Crystal record: Zr2SnGeO8 (Cmmm)

Zr2SnGeO8 was derived from Hf2SnGeO8 (Cmmm; itself made from SnO2 by substitution) by replacing Hf by Zr.

Structure relaxed by r2SCAN in the program VASP. Also run on that structure: G0W0@r2SCAN (VASP). Relaxed separately: PBEsol (VASP).

Computing times, on virtual CPUs of a shared Intel Xeon server
Method | k-points | One run
r2SCAN (VASP) | 5×5×4 | 3.6 min on 1 CPU
PBEsol (VASP) | 5×5×4 | 2.1 min on 1 CPU
rSCAN (VASP) | 5×5×4 | 4.1 min on 1 CPU
HSE06 (VASP) | 3×3×2 | 5.1 min on 6 CPUs
DSH (VASP) | 3×3×2 | 6.3 min on 6 CPUs
G0W0@r2SCAN (VASP) | 3×3×2 | 4.8 min on 16 CPUs
evGW0@r2SCAN (VASP) | 2×2×2 | 6.2 min on 8 CPUs
One run is the wall time to compute the 12-atom cell from scratch, at fixed geometry with those k-points, plus any analysis of its bands, orbitals and charges, which differs between methods. One run of DSH (VASP) leaves out the run for its permittivity.

The G0W0@r2SCAN gap is rough, as its basis and k-mesh aren't fully converged. The thermal expansion is from quasi-harmonic theory to first order, for the perfect crystal. Against 74 measured crystals, r2SCAN's mean coefficient was typically 10% off, and one time in ten 30% or more. PBEsol's was no worse, at 9% and 21%. The phonons were computed in supercells, with k-meshes of their own. The learned potential's expansion is only a rough guide: typically 10% off PBEsol's, and at times a third or more.

Property | r2SCAN | G0W0@r2SCAN | PBEsol
Band gap (eV) | 2.37 | 3.55 | 1.73
Formation energy (eV/atom) | −2.760 | n/a | −2.593
Volume per atom (Å³) | 11.83 | n/a | 11.80
Mean linear thermal expansion coefficient at 300 K (10⁻⁶/K) | 3.56 | n/a | 3.69

In r2SCAN the gap is direct; the valence edge is mainly O p. The self-consistent evGW0@r2SCAN in the program VASP gives a band gap of 3.72 eV. The hybrid DSH in the program VASP disagrees on the band gap, giving 4.48 eV.

At 0 K, r2SCAN finds no imaginary vibration at the zone centre.

{"space_group": "Cmmm (No. 65)", "abc_angstrom": [6.674, 6.756, 6.295], "angles": [90, 90, 90], "sites": [["O", "8n", 0, 0.187, 0.2676], ["O", "4g", 0.3039, 0, 0], ["O", "4h", 0.2891, 0, 0.5], ["Ge", "2d", 0, 0, 0.5], ["Sn", "2a", 0, 0, 0], ["Zr", "4l", 0, 0.5, 0.2562]]}